Relaxed structures: Co2NiAgAl4

Films of Co2NiAgAl4 with (100) faces were cut to different thicknesses. Each has the bulk's composition, and bare surfaces. Indices refer to the conventional cell of the ordered crystal (Cmmm). The in-plane lattice was held at the bulk's, and all atoms relaxed.

Co2NiAgAl4 (Cmmm), relaxed in PBEsol:
{"group": "Cmmm", "cell": {"a": 6.036, "b": 11.928, "c": 2.781}, "sites": [["Ag", "2c", 0, 0.5, 0.5], ["Al", "8p", 0.2219, 0.1365, 0], ["Co", "4j", 0, 0.2667, 0.5], ["Ni", "2d", 0, 0, 0.5]]}

The (100) surface of Co2NiAgAl4 (Cmmm), 6.0 Å film, relaxed in r2SCAN:
16
Lattice="2.7862 0 0 0 12.0031 0 0 0 18.697" pbc="T T F"
Al 0 4.448 6.676
Al 0 7.555 6.676
Ag 1.393 0 7.544
Ni 1.393 6.002 7.94
Co 1.393 3.08 7.97
Co 1.393 8.923 7.97
Al 0 1.574 9.265
Al 0 10.43 9.265
Al 0 4.428 9.432
Al 0 7.575 9.432
Co 1.393 2.922 10.727
Co 1.393 9.081 10.727
Ni 1.393 0 10.757
Ag 1.393 6.002 11.153
Al 0 1.554 12.021
Al 0 10.449 12.021

The (100) surface of Co2NiAgAl4 (Cmmm), 6.0 Å film, relaxed in PBEsol:
16
Lattice="2.7815 0 0 0 11.9279 0 0 0 18.697" pbc="T T F"
Al 0 4.402 6.66
Al 0 7.526 6.66
Ag 1.391 0 7.568
Ni 1.391 5.964 7.921
Co 1.391 3.041 7.965
Co 1.391 8.887 7.965
Al 0 1.557 9.279
Al 0 10.371 9.279
Al 0 4.407 9.418
Al 0 7.521 9.418
Co 1.391 2.923 10.732
Co 1.391 9.005 10.732
Ni 1.391 0 10.776
Ag 1.391 5.964 11.129
Al 0 1.562 12.037
Al 0 10.366 12.037

The (100) surface of Co2NiAgAl4 (Cmmm), 9.1 Å film, relaxed in r2SCAN:
24
Lattice="2.7862 0 0 0 12.0031 0 0 0 21.7149" pbc="T T F"
Al 0 4.41 6.758
Al 0 7.593 6.758
Ag 1.393 0 7.483
Co 1.393 2.897 7.978
Co 1.393 9.106 7.978
Ni 1.393 6.002 8.058
Al 0 1.444 9.356
Al 0 4.217 9.39
Al 0 7.786 9.39
Al 0 10.559 9.356
Ni 1.393 0 10.857
Co 1.393 2.811 10.857
Ag 1.393 6.002 10.857
Co 1.393 9.192 10.857
Al 0 4.217 12.325
Al 0 7.786 12.325
Al 0 1.444 12.359
Al 0 10.559 12.359
Co 1.393 2.897 13.737
Ni 1.393 6.002 13.657
Co 1.393 9.106 13.737
Ag 1.393 0 14.232
Al 0 4.41 14.957
Al 0 7.593 14.957

The (100) surface of Co2NiAgAl4 (Cmmm), 9.1 Å film, relaxed in PBEsol:
24
Lattice="2.7815 0 0 0 11.9279 0 0 0 21.7149" pbc="T T F"
Al 0 4.386 6.738
Al 0 7.542 6.738
Ag 1.391 0 7.5
Co 1.391 2.872 7.957
Co 1.391 9.055 7.957
Ni 1.391 5.964 8.068
Al 0 1.437 9.351
Al 0 4.193 9.381
Al 0 7.735 9.381
Al 0 10.491 9.351
Ni 1.391 0 10.857
Co 1.391 2.8 10.857
Ag 1.391 5.964 10.857
Co 1.391 9.128 10.857
Al 0 4.193 12.334
Al 0 7.735 12.334
Al 0 1.437 12.364
Al 0 10.491 12.364
Ni 1.391 5.964 13.647
Co 1.391 2.872 13.758
Co 1.391 9.055 13.758
Ag 1.391 0 14.215
Al 0 4.386 14.977
Al 0 7.542 14.977

The (100) surface of Co2NiAgAl4 (Cmmm), 12.1 Å film, relaxed in r2SCAN:
32
Lattice="2.7862 0 0 0 12.0031 0 0 0 24.7329" pbc="T T F"
Al 0 4.343 6.663
Al 0 7.66 6.663
Ag 1.393 0 7.685
Ni 1.393 6.002 7.865
Co 1.393 2.913 7.996
Co 1.393 9.09 7.996
Al 0 4.358 9.293
Al 0 7.645 9.293
Al 0 1.556 9.464
Al 0 10.447 9.464
Ni 1.393 0 10.917
Co 1.393 3.122 10.892
Ag 1.393 6.002 10.909
Co 1.393 8.881 10.892
Al 0 1.638 12.209
Al 0 10.365 12.209
Al 0 4.363 12.524
Al 0 7.64 12.524
Ag 1.393 0 13.824
Co 1.393 2.88 13.841
Ni 1.393 6.002 13.816
Co 1.393 9.123 13.841
Al 0 4.445 15.269
Al 0 7.558 15.269
Al 0 1.644 15.44
Al 0 10.359 15.44
Co 1.393 3.089 16.737
Co 1.393 8.914 16.737
Ni 1.393 0 16.868
Ag 1.393 6.002 17.048
Al 0 1.659 18.07
Al 0 10.345 18.07

The (100) surface of Co2NiAgAl4 (Cmmm), 12.1 Å film, relaxed in PBEsol:
32
Lattice="2.7815 0 0 0 11.9279 0 0 0 24.7329" pbc="T T F"
Al 0 4.306 6.631
Al 0 7.622 6.631
Ag 1.391 0 7.699
Ni 1.391 5.964 7.846
Co 1.391 2.877 7.965
Co 1.391 9.051 7.965
Al 0 4.331 9.27
Al 0 7.597 9.27
Al 0 1.549 9.457
Al 0 10.379 9.457
Ni 1.391 0 10.914
Co 1.391 3.118 10.882
Ag 1.391 5.964 10.902
Co 1.391 8.81 10.882
Al 0 1.629 12.207
Al 0 10.299 12.207
Al 0 4.335 12.526
Al 0 7.593 12.526
Ag 1.391 0 13.831
Ni 1.391 5.964 13.819
Co 1.391 2.846 13.85
Co 1.391 9.081 13.85
Al 0 4.415 15.276
Al 0 7.513 15.276
Al 0 1.633 15.463
Al 0 10.295 15.463
Co 1.391 3.087 16.768
Co 1.391 8.841 16.768
Ni 1.391 0 16.887
Ag 1.391 5.964 17.034
Al 0 1.658 18.102
Al 0 10.27 18.102

The (100) surface of Co2NiAgAl4 (Cmmm), 15.1 Å film, relaxed in r2SCAN:
40
Lattice="2.7862 0 0 0 12.0031 0 0 0 27.7508" pbc="T T F"
Al 0 4.363 6.663
Al 0 7.64 6.663
Ag 1.393 0 7.697
Ni 1.393 6.002 7.883
Co 1.393 2.946 7.993
Co 1.393 9.057 7.993
Al 0 4.377 9.313
Al 0 7.626 9.313
Al 0 1.578 9.447
Al 0 10.425 9.447
Ni 1.393 0 10.873
Co 1.393 3.119 10.897
Co 1.393 8.884 10.897
Ag 1.393 6.002 10.971
Al 0 1.6 12.189
Al 0 10.403 12.189
Al 0 4.319 12.546
Al 0 7.684 12.546
Ag 1.393 0 13.875
Co 1.393 2.775 13.875
Ni 1.393 6.002 13.875
Co 1.393 9.228 13.875
Al 0 4.319 15.205
Al 0 7.684 15.205
Al 0 1.6 15.562
Al 0 10.403 15.562
Ag 1.393 6.002 16.78
Ni 1.393 0 16.878
Co 1.393 3.119 16.854
Co 1.393 8.884 16.854
Al 0 1.578 18.303
Al 0 10.425 18.303
Al 0 4.377 18.438
Al 0 7.626 18.438
Co 1.393 2.946 19.758
Co 1.393 9.057 19.758
Ni 1.393 6.002 19.868
Ag 1.393 0 20.054
Al 0 4.363 21.088
Al 0 7.64 21.088

The (100) surface of Co2NiAgAl4 (Cmmm), 15.1 Å film, relaxed in PBEsol:
40
Lattice="2.7815 0 0 0 11.9279 0 0 0 27.7508" pbc="T T F"
Al 0 4.322 6.625
Al 0 7.606 6.625
Ag 1.391 0 7.699
Ni 1.391 5.964 7.852
Co 1.391 2.903 7.956
Co 1.391 9.025 7.956
Al 0 4.348 9.28
Al 0 7.58 9.28
Al 0 1.565 9.435
Al 0 10.363 9.435
Ni 1.391 0 10.869
Co 1.391 3.114 10.877
Co 1.391 8.814 10.877
Ag 1.391 5.964 10.951
Al 0 1.597 12.184
Al 0 10.331 12.184
Al 0 4.297 12.541
Al 0 7.631 12.541
Ag 1.391 0 13.875
Co 1.391 2.753 13.875
Ni 1.391 5.964 13.875
Co 1.391 9.175 13.875
Al 0 4.297 15.21
Al 0 7.631 15.21
Al 0 1.597 15.567
Al 0 10.331 15.567
Ag 1.391 5.964 16.8
Ni 1.391 0 16.882
Co 1.391 3.114 16.874
Co 1.391 8.814 16.874
Al 0 1.565 18.316
Al 0 10.363 18.316
Al 0 4.348 18.471
Al 0 7.58 18.471
Co 1.391 2.903 19.794
Co 1.391 9.025 19.794
Ni 1.391 5.964 19.899
Ag 1.391 0 20.052
Al 0 4.322 21.125
Al 0 7.606 21.125
